Relaxed structures: Ca2Pt4ZnSi3

In Ca2Pt4ZnSi3, one Pt atom in 16 (site 2 of 3) was replaced by Ga or Ag. All runs used one cell of 40 atoms, in which the atoms and the lattice relaxed.

Ca2Pt4ZnSi3 (P-4m2), relaxed in r2SCAN:
{"group": "P-4m2", "cell": {"a": 4.199, "c": 9.989}, "sites": [["Ca", "2g", 0, 0.5, 0.2534], ["Pt", "1a", 0, 0, 0], ["Pt", "1b", 0.5, 0.5, 0], ["Pt", "2g", 0, 0.5, 0.6355], ["Si", "1d", 0, 0, 0.5], ["Si", "2g", 0, 0.5, 0.8709], ["Zn", "1c", 0.5, 0.5, 0.5]]}

Ca2Pt4ZnSi3 (P-4m2), relaxed in PBEsol:
{"group": "P-4m2", "cell": {"a": 4.154, "c": 10.05}, "sites": [["Ca", "2g", 0, 0.5, 0.2536], ["Pt", "1a", 0, 0, 0], ["Pt", "1b", 0.5, 0.5, 0], ["Pt", "2g", 0, 0.5, 0.6365], ["Si", "1d", 0, 0, 0.5], ["Si", "2g", 0, 0.5, 0.8696], ["Zn", "1c", 0.5, 0.5, 0.5]]}

Ga substituting for Pt (site 2 of 3) in Ca2Pt4ZnSi3 (P-4m2), 1 in 16, relaxed in r2SCAN:
{"group": "I-4m2", "cell": {"a": 8.421, "c": 19.938}, "sites": [["Ca", "8i", 0, 0.2463, 0.874], ["Ca", "8i", 0, 0.2492, 0.3733], ["Ga", "2a", 0, 0, 0], ["Pt", "2b", 0, 0, 0.5], ["Pt", "4f", 0, 0.5, 0.5015], ["Pt", "8g", 0.2472, 0.2472, 0.5], ["Pt", "8i", 0, 0.2502, 0.1837], ["Pt", "8i", 0, 0.2507, 0.6826], ["Si", "8h", 0.2495, 0.2505, 0.75], ["Si", "8i", 0, 0.2508, 0.5647], ["Si", "8i", 0, 0.256, 0.0657], ["Zn", "2c", 0, 0.5, 0.25], ["Zn", "2d", 0, 0.5, 0.75], ["Zn", "4e", 0, 0, 0.2506]]}

Ga substituting for Pt (site 2 of 3) in Ca2Pt4ZnSi3 (P-4m2), 1 in 16, relaxed in PBEsol:
{"group": "I-4m2", "cell": {"a": 8.36, "c": 19.948}, "sites": [["Ca", "8i", 0, 0.2463, 0.8739], ["Ca", "8i", 0, 0.2494, 0.3731], ["Ga", "2a", 0, 0, 0], ["Pt", "2b", 0, 0, 0.5], ["Pt", "4f", 0, 0.5, 0.5018], ["Pt", "8g", 0.2473, 0.2473, 0.5], ["Pt", "8i", 0, 0.2503, 0.1833], ["Pt", "8i", 0, 0.2506, 0.6825], ["Si", "8h", 0.2497, 0.2503, 0.75], ["Si", "8i", 0, 0.2504, 0.5651], ["Si", "8i", 0, 0.2564, 0.0658], ["Zn", "2c", 0, 0.5, 0.25], ["Zn", "2d", 0, 0.5, 0.75], ["Zn", "4e", 0, 0, 0.2504]]}

Ag substituting for Pt (site 2 of 3) in Ca2Pt4ZnSi3 (P-4m2), 1 in 16, relaxed in r2SCAN:
{"group": "I-4m2", "cell": {"a": 8.437, "c": 19.922}, "sites": [["Ag", "2a", 0, 0, 0], ["Ca", "8i", 0, 0.2479, 0.373], ["Ca", "8i", 0, 0.2507, 0.8733], ["Pt", "2b", 0, 0, 0.5], ["Pt", "4f", 0, 0.5, 0.5007], ["Pt", "8g", 0.2496, 0.2496, 0], ["Pt", "8i", 0, 0.2496, 0.1831], ["Pt", "8i", 0, 0.2502, 0.6829], ["Si", "8h", 0.2498, 0.2502, 0.25], ["Si", "8i", 0, 0.2494, 0.5644], ["Si", "8i", 0, 0.2608, 0.0658], ["Zn", "2c", 0, 0.5, 0.25], ["Zn", "2d", 0, 0.5, 0.75], ["Zn", "4e", 0, 0, 0.2498]]}

Ag substituting for Pt (site 2 of 3) in Ca2Pt4ZnSi3 (P-4m2), 1 in 16, relaxed in PBEsol:
{"group": "I-4m2", "cell": {"a": 8.358, "c": 19.99}, "sites": [["Ag", "2a", 0, 0, 0], ["Ca", "8i", 0, 0.2484, 0.3729], ["Ca", "8i", 0, 0.2505, 0.8732], ["Pt", "2b", 0, 0, 0.5], ["Pt", "4f", 0, 0.5, 0.5011], ["Pt", "8g", 0.2499, 0.2499, 0.5], ["Pt", "8i", 0, 0.2497, 0.1826], ["Pt", "8i", 0, 0.2501, 0.6826], ["Si", "8h", 0.2497, 0.2503, 0.25], ["Si", "8i", 0, 0.2492, 0.565], ["Si", "8i", 0, 0.2595, 0.066], ["Zn", "2c", 0, 0.5, 0.25], ["Zn", "2d", 0, 0.5, 0.75], ["Zn", "4e", 0, 0, 0.2498]]}
